Computed properties of Pt5Ni3 (Cmm2)

The starting structure is that of Pt (Fm-3m), with 3/8 of the Pt replaced by Ni in one ordered arrangement.

PBE: plane-wave DFT (VASP), gave the structure
MACE-MPA-0: machine-learned potential, relaxed for itself

Computing times, on virtual CPUs of a shared server
Method | k-points | One run
PBE (VASP) | 8×8×7 | 2.5 min on 6 CPUs
MACE-MPA-0 | n/a | under 1 s on 1 CPU
One run is the wall time to compute the 8-atom cell from scratch, at fixed geometry with those k-points, plus any analysis of its bands, orbitals and charges, which differs between methods.

The density of states is a broadened average over interpolated bands, and can be 20% or more from the value at the Fermi level itself. The spins were started parallel, and another order may lie lower. The k-mesh alone can make changes of about 3% in the density of states, so its trend here is hardly resolved.

The crystal is orthorhombic (Cmm2). Its primitive cell in fractional coordinates:
a, b, c = 4.685, 4.685, 5.426 Å; α, β, γ = 90°, 90°, 108.84°
Ni 0.5 0 0.4988
Ni 0 0.5 0.4988
Ni 0.5 0.5 0.2506
Pt 0 0.5 0.0093
Pt 0 0 0.7452
Pt 0 0 0.2619
Pt 0.5 0 0.0093
Pt 0.5 0.5 0.7262

At 0 K, MACE-MPA-0 finds no imaginary vibration in a supercell of 64 atoms.

Property | PBE | MACE-MPA-0
Formation energy (eV/atom) | −0.046 | −0.049
Spin moment per atom (μB) | 0.50 | n/a
Volume per atom (Å³) | 14.09 | 14.14
Bulk modulus (GPa) | n/a | 230
Density of states at E_F (states/eV per atom) | 1.58 | n/a

It has no band gap in PBE, and the states at the Fermi level are mainly Ni d and Pt d.